Relaxed structures: TiMo

Films of TiMo with (010) faces were cut to different thicknesses. Each has the bulk's composition, and bare surfaces. Indices refer to the conventional cell of the ordered crystal (Pmmn). On the cubic axes of the simpler crystal in which Ti and Mo aren't told apart, (010) is of the type {110}. The in-plane lattice was held at the bulk's, and all atoms relaxed.

The (010) surface of TiMo (Pmmn), 4.4 Å film, relaxed in r2SCAN:
8
Lattice="9.1094 0 0 0 3.1612 0 0 0 15.2179" pbc="T T F"
Ti 0.209 1.581 6.544
Mo 2.237 0 6.642
Ti 6.9 0 6.571
Mo 4.422 1.581 6.698
Mo 4.688 0 8.52
Ti 2.209 1.581 8.647
Mo 6.873 1.581 8.576
Ti 8.9 0 8.674

The (010) surface of TiMo (Pmmn), 4.4 Å film, relaxed in PBEsol:
8
Lattice="9.0241 0 0 0 3.1327 0 0 0 15.2179" pbc="T T F"
Ti 6.814 0 6.527
Ti 0.165 1.566 6.541
Mo 2.202 0 6.697
Mo 4.38 1.566 6.694
Mo 4.644 0 8.523
Mo 6.822 1.566 8.521
Ti 8.859 0 8.677
Ti 2.211 1.566 8.691

The (010) surface of TiMo (Pmmn), 6.7 Å film, relaxed in r2SCAN:
12
Lattice="9.1094 0 0 0 3.1612 0 0 0 17.4358" pbc="T T F"
Mo 2.426 0 6.5
Ti 0.321 1.581 6.49
Mo 4.418 1.581 6.566
Ti 6.721 0 6.662
Mo 4.514 0 8.718
Ti 9.041 0 8.718
Ti 2.266 1.581 8.718
Mo 6.718 1.581 8.718
Ti 6.721 0 10.774
Mo 2.426 0 10.935
Ti 0.321 1.581 10.946
Mo 4.418 1.581 10.869

The (010) surface of TiMo (Pmmn), 6.7 Å film, relaxed in PBEsol:
12
Lattice="9.0241 0 0 0 3.1327 0 0 0 17.4358" pbc="T T F"
Mo 2.388 0 6.521
Ti 0.296 1.566 6.513
Mo 4.392 1.566 6.573
Ti 6.654 0 6.661
Mo 4.48 0 8.718
Ti 8.975 0 8.718
Ti 2.258 1.566 8.718
Mo 6.665 1.566 8.718
Ti 6.654 0 10.775
Mo 2.388 0 10.915
Ti 0.296 1.566 10.922
Mo 4.392 1.566 10.863

The (010) surface of TiMo (Pmmn), 8.9 Å film, relaxed in r2SCAN:
16
Lattice="9.1094 0 0 0 3.1612 0 0 0 19.6537" pbc="T T F"
Ti 0.364 1.581 6.443
Mo 2.436 0 6.538
Ti 6.751 0 6.634
Mo 4.435 1.581 6.612
Ti 8.985 0 8.613
Mo 4.573 0 8.715
Mo 6.767 1.581 8.677
Ti 2.272 1.581 8.789
Ti 6.837 0 10.865
Mo 4.537 1.581 10.939
Mo 2.342 0 10.977
Ti 0.124 1.581 11.041
Mo 4.675 0 13.042
Ti 2.359 1.581 13.02
Mo 6.673 1.581 13.115
Ti 8.745 0 13.21

The (010) surface of TiMo (Pmmn), 8.9 Å film, relaxed in PBEsol:
16
Lattice="9.0241 0 0 0 3.1327 0 0 0 19.6537" pbc="T T F"
Ti 0.318 1.566 6.471
Mo 2.381 0 6.577
Ti 6.681 0 6.639
Mo 4.39 1.566 6.633
Ti 8.919 0 8.635
Mo 4.527 0 8.721
Mo 6.707 1.566 8.679
Ti 2.246 1.566 8.801
Ti 6.778 0 10.853
Mo 4.498 1.566 10.932
Mo 2.317 0 10.974
Ti 0.105 1.566 11.019
Mo 4.635 0 13.02
Ti 2.343 1.566 13.015
Mo 6.643 1.566 13.077
Ti 8.707 0 13.183
